Relaxed structures from a DFT study of SnO2 (P42/mnm) with Br on 3.12% of the O sites (1.7×10²¹ cm⁻³); periodic array of neutral dopants, at the undoped r2SCAN lattice

They can include metastable forms, forms that only their symmetry keeps from distorting, and reference structures, such as a clean host or a free molecule. Many lattices were held, and may come from another functional.

A doped cell (1 Br, 31 O and 16 Sn atoms), relaxed in r2SCAN on the undoped crystal's lattice:
48
Lattice="4.7593 4.7593 6.4018 -4.7593 4.7593 -6.4018 -4.7593 -4.7593 6.4018" pbc="T T T"
O -3.945 3.721 -4.835
Sn -4.71 4.8 -3.257
O -3.242 6.209 -3.278
Sn -2.388 2.402 -1.609
O -3.884 3.813 -1.627
Sn -2.48 7.028 -1.611
Sn -4.728 0.013 0
Br -7.836 1.099 0
O -3.245 1.424 0
O -1.468 3.335 0
O -3.326 6.12 0
O -3.881 -0.985 1.605
O -0.933 0.945 1.573
O -5.545 1.061 1.633
Sn -2.388 2.402 1.609
O -3.884 3.813 1.627
O 0.954 3.829 1.604
O -0.928 5.681 1.6
Sn -2.48 7.028 1.611
O -1.449 -1.355 3.015
O -6.243 -1.405 3.19
Sn -4.742 0.008 3.203
O -3.256 1.424 3.208
O -1.483 3.354 3.212
Sn 0.017 4.767 3.199
O 1.503 6.183 3.194
Sn -4.71 4.8 3.257
O -3.242 6.209 3.278
Sn -2.168 -2.145 4.654
O -3.806 -0.93 4.798
O -5.687 0.921 4.802
O -0.898 0.931 4.765
Sn -2.377 2.375 4.804
O -3.945 3.721 4.835
O 0.878 3.775 4.797
O -0.785 5.82 4.769
O -1.454 -1.367 6.402
Sn -4.754 0.003 6.402
Sn -0.007 0.013 6.402
O -3.261 1.409 6.402
O 3.084 3.165 6.402
O -1.442 3.319 6.402
Sn 4.41 4.528 6.402
O -0.898 0.931 8.038
Sn -2.377 2.375 8
Sn -2.168 -2.145 8.15
O -1.449 -1.355 9.788
O -0.933 0.945 11.231

A doped cell (Sn16O31Br), relaxed in r2SCAN on the undoped crystal's lattice:
{"group": "Fmm2", "cell": {"a": 12.804, "b": 13.461, "c": 13.461}, "sites": [["Br", "4a", 0, 0, 0.8527], ["O", "4a", 0, 0, 0.1729], ["O", "4a", 0, 0, 0.3536], ["O", "4a", 0, 0, 0.6474], ["O", "8b", 0.25, 0.25, 0.0963], ["O", "8b", 0.25, 0.25, 0.4017], ["O", "8c", 0, 0.2491, 0.5965], ["O", "8c", 0, 0.2491, 0.9016], ["O", "8d", 0.234, 0, 0.1467], ["O", "8d", 0.2436, 0, 0.8437], ["O", "16e", 0.1223, 0.098, 0.006], ["O", "16e", 0.1249, 0.1526, 0.2532], ["O", "16e", 0.1266, 0.1517, 0.742], ["O", "16e", 0.1277, 0.0959, 0.5009], ["Sn", "4a", 0, 0, 0.0321], ["Sn", "4a", 0, 0, 0.4995], ["Sn", "8b", 0.25, 0.25, 0.2487], ["Sn", "8c", 0, 0.2496, 0.7488], ["Sn", "8d", 0.1258, 0, 0.2617], ["Sn", "8d", 0.1375, 0, 0.7244], ["Sn", "8d", 0.2452, 0, 0.9946], ["Sn", "16e", 0.1252, 0.2492, 0.4996]]}
